Computed properties of OsCoNiSi6 (Imm2)

This crystal was modelled from RuCoNiSi6 (Imm2; itself made from CoSi2 by substitution) by replacing Ru by Os.

Method
The geometry is from LDA (VASP, 450 eV cutoff) under symmetry constraints. Values from the machine-learned potential MACE-MPA-0 follow a separate relaxation.

Computing times, on virtual CPUs of a shared server
Method | k-points | One run
LDA (VASP) | 9×9×9 | 2.7 min on 4 CPUs
MS2 (VASP) | 9×9×9 | 14 min on 6 CPUs
MACE-MPA-0 | n/a | under 1 s on 1 CPU
One run is the wall time to compute the 9-atom cell from scratch, at fixed geometry with those k-points, plus any analysis of its bands, orbitals and charges, which differs between methods.

A machine-learned potential finds that this structure, once disturbed, distorts and gains at least 22 meV per atom. The density of states is a broadened average over interpolated bands, and can be 20% or more from the value at the Fermi level itself. The properties listed below are for a state with no moment on Co or Ni.

Structure
Orthorhombic, Imm2 (No. 44), with a = 3.793 Å, b = 5.516 Å, c = 11.486 Å
Si 4d (0, 0.263, 0.4959), 4d (0, 0.258, 0.8400), 4d (0, 0.226, 0.1639)
Co 2a (0, 0, 0.9964)
Ni 2a (0, 0, 0.3364)
Os 2a (0, 0, 0.6676)

Properties
Property | LDA | MACE-MPA-0
Formation energy (eV/atom) | −0.443 | −0.363
Volume per atom (Å³) | 13.35 | 13.99
Bulk modulus (GPa) | n/a | 170
Density of states at E_F (states/eV per atom) | 0.36 | n/a

It has no band gap in LDA.

Stability
At 0 K, MACE-MPA-0 finds it unstable, with imaginary vibration in a supercell of 72 atoms (down to 46i cm⁻¹).